Relaxed structures: TiO2

The amount of Ta in strained TiO2 was varied, by putting it in place of one Ti atom in cells of 48, 24 and 12 atoms. In each cell the atoms and the lattice normal to the strained plane relaxed.

TiO2 (P42/mnm), under -1% of biaxial strain in the (001) plane, relaxed in PBEsol:
{"group": "P4_2/mnm", "cell": {"a": 4.548, "c": 2.958}, "sites": [["O", "4g", 0.1959, 0.8041, 0], ["Ti", "2b", 0, 0, 0.5]]}

Ta substituting for Ti in TiO2 (P42/mnm), under -1% of biaxial strain in the (001) plane, 6.25% Ta, relaxed in PBEsol:
{"group": "Fmmm", "cell": {"a": 11.887, "b": 12.865, "c": 12.865}, "sites": [["O", "8i", 0, 0, 0.1508], ["O", "8i", 0, 0, 0.3469], ["O", "16j", 0.25, 0.25, 0.098], ["O", "16m", 0, 0.2497, 0.4021], ["O", "16n", 0.2491, 0, 0.3485], ["O", "16o", 0.1248, 0.0979, 0], ["O", "16o", 0.1264, 0.0989, 0.5], ["O", "32p", 0.1249, 0.1516, 0.2495], ["Ta", "4b", 0, 0, 0.5], ["Ti", "4a", 0, 0, 0], ["Ti", "8c", 0, 0.25, 0.25], ["Ti", "8f", 0.25, 0.25, 0.25], ["Ti", "8g", 0.2455, 0, 0], ["Ti", "16n", 0.1263, 0, 0.2465], ["Ti", "16o", 0.1253, 0.2484, 0]]}

Ta substituting for Ti in TiO2 (P42/mnm), under -1% of biaxial strain in the (001) plane, 12.5% Ta, spin-polarized, relaxed in PBEsol:
{"group": "Immm", "cell": {"a": 6.432, "b": 6.432, "c": 11.954}, "sites": [["O", "4e", 0.1959, 0, 0], ["O", "4f", 0.1945, 0, 0.5], ["O", "8l", 0, 0.3024, 0.1263], ["O", "8l", 0, 0.3028, 0.3756], ["O", "8m", 0.1966, 0, 0.2502], ["Ta", "2d", 0, 0.5, 0], ["Ti", "2b", 0, 0.5, 0.5], ["Ti", "4i", 0, 0, 0.1242], ["Ti", "4i", 0, 0, 0.371], ["Ti", "4j", 0, 0.5, 0.2567]]}

Ta substituting for Ti in TiO2 (P42/mnm), under -1% of biaxial strain in the (001) plane, 25% Ta, spin-polarized, relaxed in PBEsol:
{"group": "Immm", "cell": {"a": 6.044, "b": 6.432, "c": 6.432}, "sites": [["O", "4i", 0, 0, 0.1958], ["O", "4j", 0, 0.5, 0.3054], ["O", "8n", 0.2487, 0.1973, 0.5], ["Ta", "2d", 0, 0.5, 0], ["Ti", "2c", 0, 0, 0.5], ["Ti", "4e", 0.2448, 0, 0]]}
